Relaxed structures: NaAuC2N2

Biaxial strain was applied to NaAuC2N2 in the (0001) plane. Positive strain is tensile. The atoms and the rest of the lattice relaxed, so that the only stress is the imposed one.

NaAuC2N2 (R-3), relaxed in r2SCAN+D4 (VASP):
{"group": "R-3", "cell": {"a": 6.405, "c": 25.541}, "sites": [["Au", "9d", 0, 0.5, 0.5], ["C", "18f", 0.0006, 0.3903, 0.5724], ["N", "18f", 0.0019, 0.3284, 0.6153], ["Na", "3a", 0, 0, 0], ["Na", "6c", 0, 0, 0.3345]]}

NaAuC2N2 (R-3), -1% biaxial strain in the (0001) plane, relaxed in r2SCAN (VASP):
{"group": "R-3", "cell": {"a": 6.411, "c": 25.687}, "sites": [["Au", "9d", 0, 0.5, 0.5], ["C", "18f", 0.0003, 0.3931, 0.4277], ["N", "18f", 0.0002, 0.6684, 0.6151], ["Na", "3a", 0, 0, 0], ["Na", "6c", 0, 0, 0.3365]]}

NaAuC2N2 (R-3), -1% biaxial strain in the (0001) plane, relaxed in PBEsol (VASP):
{"group": "R-3", "cell": {"a": 6.355, "c": 25.804}, "sites": [["Au", "9d", 0, 0.5, 0.5], ["C", "18f", 0.0003, 0.3936, 0.4284], ["N", "18f", 0.0002, 0.668, 0.6145], ["Na", "3a", 0, 0, 0], ["Na", "6c", 0, 0, 0.3364]]}

NaAuC2N2 (R-3), -0.5% biaxial strain in the (0001) plane, relaxed in r2SCAN (VASP):
{"group": "R-3", "cell": {"a": 6.444, "c": 25.628}, "sites": [["Au", "9d", 0, 0.5, 0.5], ["C", "18f", 0.0002, 0.3931, 0.4276], ["N", "18f", 0.0004, 0.6686, 0.6153], ["Na", "3a", 0, 0, 0], ["Na", "6c", 0, 0, 0.3366]]}

NaAuC2N2 (R-3), -0.5% biaxial strain in the (0001) plane, relaxed in PBEsol (VASP):
{"group": "R-3", "cell": {"a": 6.387, "c": 25.747}, "sites": [["Au", "9d", 0, 0.5, 0.5], ["C", "18f", 0.0003, 0.3936, 0.4283], ["N", "18f", 0.0003, 0.6681, 0.6147], ["Na", "3a", 0, 0, 0], ["Na", "6c", 0, 0, 0.3365]]}

NaAuC2N2 (R-3), +0.5% biaxial strain in the (0001) plane, relaxed in r2SCAN (VASP):
{"group": "R-3", "cell": {"a": 6.508, "c": 25.503}, "sites": [["Au", "9d", 0, 0.5, 0.5], ["C", "18f", 0, 0.6073, 0.5726], ["N", "18f", 0.0008, 0.6696, 0.6156], ["Na", "3a", 0, 0, 0], ["Na", "6c", 0, 0, 0.3363]]}

NaAuC2N2 (R-3), +0.5% biaxial strain in the (0001) plane, relaxed in PBEsol (VASP):
{"group": "R-3", "cell": {"a": 6.452, "c": 25.632}, "sites": [["Au", "9d", 0, 0.5, 0.5], ["C", "18f", 0.0002, 0.3937, 0.4281], ["N", "18f", 0.0004, 0.6683, 0.615], ["Na", "3a", 0, 0, 0], ["Na", "6c", 0, 0, 0.3367]]}

NaAuC2N2 (R-3), +1% biaxial strain in the (0001) plane, relaxed in r2SCAN (VASP):
{"group": "R-3", "cell": {"a": 6.541, "c": 25.444}, "sites": [["Au", "9d", 0, 0.5, 0.5], ["C", "18f", 0.0001, 0.6074, 0.5727], ["N", "18f", 0.001, 0.6699, 0.6157], ["Na", "3a", 0, 0, 0], ["Na", "6c", 0, 0, 0.3364]]}

NaAuC2N2 (R-3), +1% biaxial strain in the (0001) plane, relaxed in PBEsol (VASP):
{"group": "R-3", "cell": {"a": 6.484, "c": 25.574}, "sites": [["Au", "9d", 0, 0.5, 0.5], ["C", "18f", 0.0002, 0.6065, 0.428], ["N", "18f", 0.0005, 0.3321, 0.6151], ["Na", "3a", 0, 0, 0], ["Na", "6c", 0, 0, 0.3368]]}

NaAuC2N2 (R-3), +1% biaxial strain in the (0001) plane, relaxed in r2SCAN+D4 (VASP):
{"group": "R-3", "cell": {"a": 6.466, "c": 25.453}, "sites": [["Au", "9d", 0, 0.5, 0.5], ["C", "18f", 0.0003, 0.3914, 0.5726], ["N", "18f", 0.0013, 0.3296, 0.6157], ["Na", "3a", 0, 0, 0], ["Na", "6c", 0, 0, 0.3359]]}

NaAuC2N2 (R-3), +1% biaxial strain in the (0001) plane, other dimensions held, relaxed in r2SCAN (VASP):
{"group": "R-3", "cell": {"a": 6.541, "c": 25.566}, "sites": [["Au", "9d", 0, 0.5, 0.5], ["C", "18f", 0.0002, 0.3938, 0.4275], ["N", "18f", 0.0004, 0.6679, 0.6154], ["Na", "3a", 0, 0, 0], ["Na", "6c", 0, 0, 0.3368]]}

NaAuC2N2 (R-3), +1% biaxial strain in the (0001) plane, other dimensions held, relaxed in PBEsol (VASP):
{"group": "R-3", "cell": {"a": 6.484, "c": 25.69}, "sites": [["Au", "9d", 0, 0.5, 0.5], ["C", "18f", 0.0004, 0.6056, 0.4282], ["N", "18f", 0, 0.3333, 0.9482], ["Na", "3a", 0, 0, 0], ["Na", "6c", 0, 0, 0.3372]]}
